Relaxed structures: GaAl2P3

Films of GaAl2P3 were cut with (010) or (110) faces. Each has the bulk's composition, and bare surfaces. Indices refer to the conventional cell of the ordered crystal (Cmc21). On the hexagonal axes of the simpler crystal in which Al and Ga aren't told apart, (010) is of the type {10-10} and (110) is of the type {21-30}. The in-plane lattice was held at the bulk's, and all atoms relaxed.

GaAl2P3 (Cmc21), relaxed in HSE06:
{"group": "Cmc2_1", "cell": {"a": 3.863, "b": 20.059, "c": 6.346}, "sites": [["Al", "4a", 0, 0.1111, 0.5], ["Al", "4a", 0, 0.4443, 0.5004], ["Ga", "4a", 0, 0.2223, 0.9989], ["P", "4a", 0, 0.1111, 0.1255], ["P", "4a", 0, 0.2222, 0.6244], ["P", "4a", 0, 0.4444, 0.1258]]}

The (010) surface of GaAl2P3 (Cmc21), 10.0 Å film, relaxed in HSE06:
12
Lattice="6.3464 0 0 0 3.8634 0 0 0 20.7813" pbc="T T F"
P 2.42 1.932 6.3
Al 0.288 1.932 7.008
Al 3.039 0 7.495
P 5.466 0 7.609
P 2.328 0 9.79
Ga 6.291 0 9.889
Ga 3.117 1.932 10.893
P 5.501 1.932 10.992
P 2.293 1.932 13.172
Al 6.212 1.932 13.287
Al 3.462 0 13.773
P 5.594 0 14.482

The (010) surface of GaAl2P3 (Cmc21), 10.0 Å film, relaxed in PBEsol:
12
Lattice="6.3329 0 0 0 3.8542 0 0 0 20.7813" pbc="T T F"
P 2.429 1.927 6.288
Al 0.305 1.927 7.044
Al 3.026 0 7.505
P 5.448 0 7.626
P 2.313 0 9.793
Ga 6.269 0 9.89
Ga 3.103 1.927 10.891
P 5.479 1.927 10.989
P 2.282 1.927 13.156
Al 6.192 1.927 13.276
Al 3.471 0 13.737
P 5.596 0 14.493

The (010) surface of GaAl2P3 (Cmc21), 10.0 Å film, relaxed in r2SCAN:
12
Lattice="6.3489 0 0 0 3.8603 0 0 0 20.7813" pbc="T T F"
P 2.419 1.93 6.311
Al 0.283 1.93 7.003
Al 3.045 0 7.5
P 5.469 0 7.612
P 2.329 0 9.796
Ga 6.296 0 9.888
Ga 3.122 1.93 10.893
P 5.503 1.93 10.985
P 2.295 1.93 13.169
Al 6.219 1.93 13.281
Al 3.457 0 13.779
P 5.594 0 14.471

The (110) surface of GaAl2P3 (Cmc21), 7.6 Å film, relaxed in HSE06:
24
Lattice="6.3464 0 0 0 10.214 0 0 0 19.7273" pbc="T T F"
P 5.536 8.098 6.318
P 2.353 5.726 6.777
Al 3.381 7.768 7.033
Ga 0.181 6.278 7.299
P 5.545 1.515 7.537
Al 6.194 9.532 8.075
Al 3.407 1.296 8.244
P 2.276 9.473 8.207
Ga 3.096 5.121 8.931
P 5.494 5.102 9.033
Al 6.248 2.858 9.315
P 2.3 2.927 9.472
P 5.474 8.748 10.255
Al 3.075 8.818 10.412
P 2.321 6.574 10.694
Ga 6.27 6.554 10.796
Al 0.234 0.166 11.483
P 5.45 2.203 11.521
Al 3.021 2.143 11.653
P 2.372 10.16 12.19
Ga 3.354 5.398 12.428
Al 0.207 3.908 12.694
P 5.526 5.949 12.95
P 2.363 3.577 13.409

The (110) surface of GaAl2P3 (Cmc21), 7.6 Å film, relaxed in PBEsol:
24
Lattice="6.3329 0 0 0 10.1886 0 0 0 19.7273" pbc="T T F"
P 5.531 8.079 6.315
P 2.344 5.701 6.788
Al 3.384 7.739 7.075
Ga 0.185 6.276 7.325
P 5.543 1.515 7.509
Al 6.171 9.506 8.086
P 2.262 9.453 8.219
Al 3.413 1.292 8.263
Ga 3.087 5.118 8.942
P 5.474 5.087 9.034
Al 6.228 2.842 9.31
P 2.29 2.931 9.471
P 5.457 8.715 10.256
Al 3.061 8.805 10.417
P 2.308 6.559 10.693
Ga 6.253 6.529 10.785
Al 0.247 0.166 11.465
P 5.429 2.194 11.508
Al 3.005 2.14 11.642
P 2.377 10.131 12.218
Ga 3.351 5.37 12.402
Al 0.218 3.908 12.653
P 5.51 5.946 12.939
P 2.365 3.568 13.412

The (110) surface of GaAl2P3 (Cmc21), 7.6 Å film, relaxed in r2SCAN:
24
Lattice="6.3489 0 0 0 10.2066 0 0 0 19.7273" pbc="T T F"
P 5.538 8.078 6.325
P 2.345 5.717 6.79
Al 3.377 7.758 7.024
Ga 0.177 6.263 7.304
P 5.55 1.513 7.544
Al 6.205 9.521 8.072
Al 3.405 1.302 8.23
P 2.282 9.468 8.198
Ga 3.099 5.117 8.937
P 5.492 5.097 9.035
Al 6.256 2.858 9.32
P 2.305 2.927 9.472
P 5.479 8.74 10.256
Al 3.081 8.81 10.408
P 2.317 6.57 10.693
Ga 6.274 6.55 10.79
Al 0.23 0.158 11.498
P 5.457 2.199 11.53
Al 3.031 2.146 11.656
P 2.375 10.154 12.183
Ga 3.352 5.404 12.423
Al 0.202 3.909 12.703
P 5.519 5.95 12.937
P 2.364 3.589 13.402
